Relaxed structures: AuSn

The amount of Ti in AuSn was varied, by putting it in place of one Sn atom in cells of 32, 16 and 8 atoms. In each cell the atoms and the lattice relaxed.

AuSn (P63/mmc), relaxed in GAM (VASP):
{"group": "P6_3/mmc", "cell": {"a": 4.53, "c": 5.846}, "sites": [["Au", "2a", 0, 0, 0], ["Sn", "2c", "1/3", "2/3", 0.25]]}

Ti substituting for Sn in AuSn (P63/mmc), 6.25% Ti, spin-polarized, relaxed in r2SCAN (VASP) (doubtful: the cells may be in different spin or electronic states, so their differences needn't come from the stated change):
{"group": "P-6m2", "cell": {"a": 8.671, "c": 11.206}, "sites": [["Au", "2h", "1/3", "2/3", 0.1262], ["Au", "2h", "1/3", "2/3", 0.3748], ["Au", "6n", 0.3244, 0.1622, 0.123], ["Au", "6n", 0.3369, 0.1685, 0.3743], ["Sn", "1b", 0, 0, 0.5], ["Sn", "2i", "2/3", "1/3", 0.2469], ["Sn", "3j", 0.001, 0.5005, 0], ["Sn", "3k", 0.5005, 0.0009, 0.5], ["Sn", "6n", 0.1648, 0.3297, 0.247], ["Ti", "1a", 0, 0, 0]]}

Ti substituting for Sn in AuSn (P63/mmc), 6.25% Ti, spin-polarized, relaxed in PBEsol (VASP):
{"group": "P-6m2", "cell": {"a": 8.624, "c": 11.08}, "sites": [["Au", "2h", "1/3", "2/3", 0.1263], ["Au", "2h", "1/3", "2/3", 0.3752], ["Au", "6n", 0.3202, 0.1601, 0.1227], ["Au", "6n", 0.3385, 0.1692, 0.3739], ["Sn", "1b", 0, 0, 0.5], ["Sn", "2i", "2/3", "1/3", 0.2429], ["Sn", "3j", 0.0003, 0.5002, 0], ["Sn", "3k", 0.5009, 0.0018, 0.5], ["Sn", "6n", 0.1651, 0.3301, 0.2478], ["Ti", "1a", 0, 0, 0]]}

Ti substituting for Sn in AuSn (P63/mmc), 6.25% Ti, spin-polarized, relaxed in GAM (VASP) (doubtful):
{"group": "P-6m2", "cell": {"a": 9.009, "c": 11.644}, "sites": [["Au", "2h", "1/3", "2/3", 0.1262], ["Au", "2h", "1/3", "2/3", 0.3756], ["Au", "6n", 0.312, 0.156, 0.1223], ["Au", "6n", 0.3419, 0.171, 0.3732], ["Sn", "1b", 0, 0, 0.5], ["Sn", "2i", "2/3", "1/3", 0.2344], ["Sn", "3j", 0.5012, 0.0023, 0], ["Sn", "3k", 0.5023, 0.0046, 0.5], ["Sn", "6n", 0.165, 0.3299, 0.2488], ["Ti", "1a", 0, 0, 0]]}

Ti substituting for Sn in AuSn (P63/mmc), 12.5% Ti, relaxed in r2SCAN (VASP) (doubtful: the cells may be in different spin or electronic states, so their differences needn't come from the stated change):
{"group": "Fmm2", "cell": {"a": 8.638, "b": 11.16, "c": 14.983}, "sites": [["Au", "8c", 0, 0.1221, 0.1175], ["Au", "8c", 0, 0.1281, 0.6273], ["Au", "16e", 0.2376, 0.1235, 0.8774], ["Sn", "4a", 0, 0, 0.46], ["Sn", "8b", 0.25, 0.25, 0.0398], ["Sn", "8c", 0, 0.2483, 0.2934], ["Sn", "8d", 0.2472, 0, 0.7091], ["Ti", "4a", 0, 0, 0.9561]]}

Ti substituting for Sn in AuSn (P63/mmc), 12.5% Ti, relaxed in PBEsol (VASP):
{"group": "Fmm2", "cell": {"a": 8.612, "b": 11.023, "c": 14.887}, "sites": [["Au", "8c", 0, 0.1224, 0.1181], ["Au", "8c", 0, 0.1276, 0.627], ["Au", "16e", 0.2364, 0.1237, 0.8773], ["Sn", "4a", 0, 0, 0.4589], ["Sn", "8b", 0.25, 0.25, 0.0401], ["Sn", "8c", 0, 0.2455, 0.2933], ["Sn", "8d", 0.2474, 0, 0.7089], ["Ti", "4a", 0, 0, 0.9568]]}

Ti substituting for Sn in AuSn (P63/mmc), 12.5% Ti, relaxed in GAM (VASP):
{"group": "Fmm2", "cell": {"a": 8.875, "b": 11.568, "c": 15.719}, "sites": [["Au", "8c", 0, 0.1221, 0.1143], ["Au", "8c", 0, 0.1277, 0.6292], ["Au", "16e", 0.23, 0.1237, 0.8778], ["Sn", "4a", 0, 0, 0.4621], ["Sn", "8b", 0.25, 0.25, 0.0373], ["Sn", "8c", 0, 0.2392, 0.2911], ["Sn", "8d", 0.2483, 0, 0.7124], ["Ti", "4a", 0, 0, 0.9579]]}

Ti substituting for Sn in AuSn (P63/mmc), 25% Ti, relaxed in r2SCAN (VASP):
8
Lattice="4.2858 0 0 -2.1429 3.7116 0 0 0 11.0063" pbc="T T T"
Au 0 0 0.055
Ti 0 2.474 1.376
Au 0 0 2.696
Sn 2.143 1.237 3.904
Au 0 0 5.47
Sn 0 2.474 6.879
Au 0 0 8.288
Sn 2.143 1.237 9.854

Ti substituting for Sn in AuSn (P63/mmc), 25% Ti, relaxed in PBEsol (VASP):
8
Lattice="4.2531 0 0 -2.1266 3.6833 0 0 0 10.9306" pbc="T T T"
Au 0 0 0.058
Ti 0 2.456 1.366
Au 0 0 2.675
Sn 2.127 1.228 3.904
Au 0 0 5.428
Sn 0 2.456 6.832
Au 0 0 8.235
Sn 2.127 1.228 9.76

Ti substituting for Sn in AuSn (P63/mmc), 25% Ti, relaxed in GAM (VASP):
8
Lattice="4.4164 0 0 -2.2082 3.8247 0 0 0 11.4745" pbc="T T T"
Au 0 0 0.072
Ti 0 2.55 1.434
Au 0 0 2.797
Sn 2.208 1.275 4.049
Au 0 0 5.692
Sn 0 2.55 7.172
Au 0 0 8.651
Sn 2.208 1.275 10.294

Ti substituting for Sn in AuSn (P63/mmc), 25% Ti, relaxed in HSE06 (VASP):
8
Lattice="4.2896 0 0 -2.1448 3.7149 0 0 0 10.9732" pbc="T T T"
Au 0 0 0.049
Ti 0 2.477 1.372
Au 0 0 2.694
Sn 2.145 1.238 3.896
Au 0 0 5.456
Sn 0 2.477 6.858
Au 0 0 8.261
Sn 2.145 1.238 9.82
